Ir5Sn2 (P4/mmm)

This crystal was built from Pt5Sn2 (P4/mmm) by replacing Pt by Ir.

The geometry is from PBEsol (our DFT code, 420 eV cutoff) under symmetry constraints. Values from the hybrid HSE06 (our DFT code), the machine-learned potential MACE-MPA-0 and mBEEF (VASP) follow a separate relaxation.

Computing times, on virtual CPUs of a shared AMD EPYC server
Method | k-points | One run
PBEsol (our DFT code) | 9×9×5 | 27 s on 1 CPU
r2SCAN (our DFT code) | 9×9×5 | 21 s on 1 CPU
mBEEF (VASP) | 9×9×5 | not given
HISS (our DFT code) | 7×7×4 | 44 s on 4 CPUs
HSE06 (our DFT code) | 7×7×4 | 34 s on 4 CPUs
MACE-MPA-0 | n/a | under 1 s on 1 CPU
One run is the wall time to compute the 7-atom cell from scratch, at fixed geometry with those k-points, plus any analysis of its bands, orbitals and charges, which differs between methods.

HSE06 tends to make a metal's bands too wide and its moments too large, so a GGA is often nearer to measurement. mBEEF is a meta-GGA that was fitted to molecules, solids and adsorption together. The density of states is a broadened average over interpolated bands, and can be 20% or more from the value at the Fermi level itself.

The crystal is tetragonal (P4/mmm). Its primitive cell in fractional coordinates:
a, b, c = 3.947, 3.947, 7.564 Å; α, β, γ = 90°, 90°, 90°
Sn 0 0 0.5
Sn 0.5 0.5 0
Ir 0 0 0
Ir 0 0.5 0.2493
Ir 0 0.5 0.7507
Ir 0.5 0 0.2493
Ir 0.5 0 0.7507

Formation energy (eV/atom): PBEsol gives 0.231, HSE06 gives 0.133, MACE-MPA-0 gives 0.181, mBEEF gives 0.229
Volume per atom (Å³): PBEsol gives 16.84, HSE06 gives 16.84, MACE-MPA-0 gives 17.41, mBEEF gives 16.50
Bulk modulus (GPa): PBEsol gives 214, HSE06 gives 208, MACE-MPA-0 gives 187
Density of states at E_F (states/eV per atom): PBEsol gives 1.05, HSE06 gives 0.65, mBEEF gives 1.00
Shear modulus (GPa): PBEsol gives 70, HSE06 gives 80, MACE-MPA-0 gives 61
Debye temperature from elasticity (K): PBEsol gives 266, HSE06 gives 284, MACE-MPA-0 gives 251

It has no band gap in PBEsol, and the states at the Fermi level are mainly Ir d. It has none in HISS or HSE06 either. Local-orbital PBEsol in the program CP2K disagrees on the formation energy, giving 0.433 eV/atom.

At 0 K, PBEsol finds no imaginary vibration at the zone centre, though the hybrid HISS in our DFT code finds almost no stiffness against one strain. In PBEsol it is unstable against its elements.